Computed properties of MnVN2 (R-3m)

The starting structure is that of CrN (Fm-3m), with Cr replaced by equal parts of V and Mn in one ordered arrangement.

How was it computed?
The geometry is from PBE (Quantum ESPRESSO, 40 Ry cutoff) under symmetry constraints. Values from the machine-learned potential SevenNet-l3i5 follow a separate relaxation.

Computing times, on virtual CPUs of a shared server
Method | k-points | One run
PBE (Quantum ESPRESSO) | 14×14×14 | 60 s on 8 CPUs
SevenNet-l3i5 | n/a | under 1 s on 1 CPU
One run is the wall time to compute the 4-atom cell from scratch, at fixed geometry with those k-points, plus any analysis of its bands, orbitals and charges, which differs between methods.

The density of states is a broadened average over interpolated bands, and can be 20% or more from the value at the Fermi level itself. The formation energy's elemental references include antiferromagnetic fcc Mn. The Fermi velocity is from interpolated bands, which at times puts it 10 to 20% too low. Bulk MnVN2 was computed with parallel spins. At its relaxed geometry under PBE, one antiparallel start ends about 25 meV per magnetic atom higher, and no other order was tried.

Where are the atoms?
Trigonal, R-3m (No. 166, hexagonal axes), with a = 2.893 Å, c = 14.457 Å
N 6c (0, 0, 0.2495)
V 3a (0, 0, 0)
Mn 3b (0, 0, 1/2)

What does the calculation predict?
Formation energy (eV/atom): PBE gives −0.577, SevenNet-l3i5 gives −0.693
Spin moment per atom (μB): PBE gives 0.85
Volume per atom (Å³): PBE gives 8.73, SevenNet-l3i5 gives 8.75
Bulk modulus (GPa): SevenNet-l3i5 gives 300
Density of states at E_F (states/eV per atom): PBE gives 0.69
Mean Fermi velocity (10⁵ m/s): PBE gives 3.6

It has no band gap in PBE, and the states at the Fermi level are mainly V d and Mn d.

What is known of its stability?
At 0 K, SevenNet-l3i5 finds it unstable, with imaginary vibration at the zone centre (down to 103i cm⁻¹).